Relaxed structures: Ti2Co3Al3

Films of Ti2Co3Al3 with (11-20) faces were cut to different thicknesses. Each has the bulk's composition, and bare surfaces. The in-plane lattice was held at the bulk's, and all atoms relaxed.

The (11-20) surface of Ti2Co3Al3 (R3m), 4.1 Å film, spin-polarized, relaxed in PBEsol:
24
Lattice="16.9582 -0.0185 0 -0.4417 4.7475 0 0 0 15.7424" pbc="T T F"
Al 14.691 1.144 6.423
Al -0.052 2.664 6.423
Al 2.219 4.061 6.433
Ti 9.878 1.584 6.452
Ti 12.153 4.116 6.461
Co 4.381 1.012 6.779
Co 6.145 2.594 6.801
Co 7.958 4.171 6.787
Co 6.335 0.21 7.871
Al 0.124 0.274 7.871
Al 2.284 1.738 7.871
Ti 12.215 1.693 7.871
Co 8.173 1.756 7.871
Co 4.097 3.319 7.871
Al 14.475 3.492 7.871
Ti 10.09 3.976 7.871
Co 6.145 2.594 8.941
Co 4.381 1.012 8.964
Co 7.958 4.171 8.955
Al 14.691 1.144 9.319
Ti 9.878 1.584 9.291
Al -0.052 2.664 9.32
Al 2.219 4.061 9.309
Ti 12.153 4.116 9.282

The (11-20) surface of Ti2Co3Al3 (R3m), 5.5 Å film, spin-polarized, relaxed in PBEsol:
32
Lattice="16.9582 -0.0185 0 -0.4417 4.7475 0 0 0 17.1136" pbc="T T F"
Al 14.753 0.999 6.388
Ti 9.869 1.4 6.358
Al -0.064 2.696 6.411
Ti 12.176 3.82 6.438
Al 2.145 4.294 6.428
Co 7.945 4.254 6.948
Co 4.346 1.141 7.019
Co 6.098 2.689 7.043
Al 0.128 0.302 7.784
Co 6.358 0.309 7.839
Ti 12.426 1.409 7.786
Co 8.199 1.856 7.771
Al 2.246 1.953 7.813
Al 14.509 3.312 7.811
Co 4.05 3.559 7.803
Ti 9.992 3.859 7.892
Ti 10.213 1.485 9.221
Al 14.73 0.938 9.302
Co 4.271 1.185 9.311
Al -0.093 2.676 9.33
Co 6.137 2.682 9.274
Ti 12.205 3.783 9.327
Co 7.978 4.23 9.343
Al 2.025 4.327 9.301
Co 6.319 0.315 10.07
Co 4.125 3.514 10.095
Co 8.166 1.88 10.166
Al 0.157 0.322 10.702
Ti 12.397 1.447 10.676
Al 2.366 1.921 10.686
Al 14.532 3.372 10.725
Ti 9.648 3.774 10.756

The (11-20) surface of Ti2Co3Al3 (R3m), 6.9 Å film, spin-polarized, relaxed in PBEsol:
40
Lattice="16.9582 -0.0185 0 -0.4417 4.7475 0 0 0 18.4848" pbc="T T F"
Al 14.782 0.927 6.338
Ti 9.693 1.575 6.363
Al -0.036 2.606 6.4
Ti 12.166 3.802 6.35
Al 2.247 4.202 6.424
Co 7.852 4.349 6.944
Co 4.388 1.103 6.951
Co 6.138 2.665 6.993
Ti 12.364 1.373 7.646
Al 14.506 3.257 7.745
Al 0.166 0.203 7.782
Al 2.282 1.863 7.793
Ti 9.968 4.018 7.797
Co 8.182 1.941 7.948
Co 4.108 3.479 7.941
Co 6.314 0.375 8.056
Al 14.687 0.896 9.242
Co 4.281 1.193 9.242
Ti 10.207 1.68 9.242
Al -0.087 2.573 9.242
Co 6.084 2.825 9.242
Ti 12.241 3.777 9.242
Al 2.115 4.244 9.242
Co 7.95 4.335 9.242
Co 6.314 0.375 10.429
Co 8.182 1.941 10.537
Co 4.108 3.479 10.543
Al 0.166 0.203 10.703
Al 2.282 1.863 10.692
Al 14.506 3.257 10.74
Ti 9.968 4.018 10.688
Ti 12.364 1.373 10.838
Co 4.388 1.103 11.534
Co 6.138 2.665 11.491
Co 7.852 4.349 11.54
Al 14.782 0.927 12.147
Ti 9.693 1.575 12.121
Al -0.036 2.606 12.085
Ti 12.166 3.802 12.135
Al 2.247 4.202 12.061
